Relaxed structures: Nb3NiZn

Films of Nb3NiZn with (110) faces were cut to different thicknesses. Each has the bulk's composition, and bare surfaces. The in-plane lattice was held at the bulk's, and all atoms relaxed.

The (110) surface of Nb3NiZn (I4mm), 4.7 Å film, relaxed in PBE (VASP):
10
Lattice="7.7294 0.0016 0 -1.4031 4.4392 0 0 0 15.3284" pbc="T T F"
Zn 4.112 1.3 6.254
Nb -0.696 2.221 6.51
Nb 1.484 0.469 6.611
Nb 4.841 3.971 6.723
Ni 2.211 3.14 6.765
Ni 2.912 0.92 8.564
Nb 5.542 1.752 8.605
Nb 0.782 2.689 8.718
Nb 0.006 0.002 8.819
Zn 3.41 3.519 9.074

The (110) surface of Nb3NiZn (I4mm), 7.0 Å film, relaxed in PBE (VASP):
15
Lattice="7.7294 0.0016 0 -1.4031 4.4392 0 0 0 17.6568" pbc="T T F"
Zn 4.111 1.299 6.431
Nb 7.008 2.215 6.509
Nb 4.911 3.994 6.5
Nb 1.459 0.461 6.606
Ni 2.19 3.133 6.734
Ni 2.844 0.899 8.828
Nb 5.525 1.746 8.828
Nb 0.829 2.703 8.828
Zn 3.474 3.539 8.828
Nb 6.311 4.436 8.828
Ni 2.19 3.133 10.923
Nb 1.459 0.461 11.051
Nb 7.008 2.215 11.147
Zn 4.111 1.299 11.226
Nb 4.911 3.994 11.157

The (110) surface of Nb3NiZn (I4mm), 9.3 Å film, relaxed in PBE (VASP):
20
Lattice="7.7294 0.0016 0 -1.4031 4.4392 0 0 0 19.9851" pbc="T T F"
Zn 4.106 1.298 6.32
Nb -0.684 2.225 6.503
Nb 1.48 0.468 6.617
Nb 4.908 3.992 6.555
Ni 2.216 3.142 6.779
Nb 5.529 1.748 8.701
Ni 2.84 0.898 8.772
Nb 0.81 2.697 8.838
Zn 3.437 3.528 8.942
Nb 6.288 4.429 8.851
Zn 4.138 1.308 11.043
Nb 1.512 0.478 11.147
Nb 6.99 2.209 11.134
Ni 2.138 3.117 11.213
Nb 4.828 3.967 11.284
Ni 2.917 0.922 13.207
Nb 5.609 1.773 13.43
Nb 0.779 2.687 13.368
Nb 0.018 0.006 13.482
Zn 3.404 3.517 13.665
